Trigonal RbBaSrO6Cl from first principles

RbBaSrO6Cl was modelled from CsSr2O6I (R3) by replacing 50% of the Sr by Ba in an ordered pattern, then replacing Cs by Rb, then replacing I by Cl.

r2SCAN: meta-GGA DFT (our DFT code), gave the structure
G0W0@PBE: many-body GW (VASP), at the r2SCAN geometry
PBEsol: plane-wave DFT (our DFT code), relaxed for itself

Computing times, on virtual CPUs of a shared Intel Xeon server
Method | k-points | One run
r2SCAN (our DFT code) | 5×5×5 | 2 min on 1 CPU
PBEsol (our DFT code) | 5×5×5 | 78 s on 1 CPU
rMS-RPBEl (VASP) | 5×5×5 | not given
HSE06 (Quantum ESPRESSO) | 3×3×3 | not given
DD-r2SCANH (VASP) | 3×3×3 | not given
G0W0@PBE (VASP) | 3×3×3 | not given
evGW0@r2SCAN (VASP) | 3×3×3 | not given
One run is the wall time to compute the 10-atom cell from scratch, at fixed geometry with those k-points, plus any analysis of its bands, orbitals and charges, which differs between methods. One run of DD-r2SCANH (VASP) leaves out the run for its permittivity.

The G0W0@PBE gap is rough, as its basis and k-mesh aren't fully converged.

data_RbBaSrO6Cl
_symmetry_space_group_name_H-M 'R3m'
_symmetry_Int_Tables_number 160
_cell_length_a 5.793
_cell_length_b 5.793
_cell_length_c 16.654
_cell_angle_alpha 90
_cell_angle_beta 90
_cell_angle_gamma 120
loop_
_atom_site_label
_atom_site_fract_x
_atom_site_fract_y
_atom_site_fract_z
O1 0.0547 0.5273 0.1669
O2 0.1971 0.3941 0.2856
Ba1 0 0 0.1874
Sr1 0 0 0.7444
Cl1 0 0 0.5585
Rb1 0 0 0.9635

At 0 K, r2SCAN finds no imaginary vibration at the zone centre.

Method | Band gap (eV) | Formation energy (eV/atom) | Volume per atom (Å³) | Mean static permittivity
r2SCAN | 1.67 | −1.199 | 16.13 | 10.6
G0W0@PBE | 3.21 | n/a | n/a | n/a
PBEsol | 1.18 | −1.197 | 15.81 | n/a

In r2SCAN the gap is direct; the valence edge is mainly O p. The self-consistent evGW0@r2SCAN in the program VASP gives a band gap of 3.73 eV. The hybrid DD-r2SCANH in the program VASP disagrees on the band gap, giving 4.48 eV. The machine-learned potential MACE-MPA-0 has no result, as it relaxes the crystal to another structure.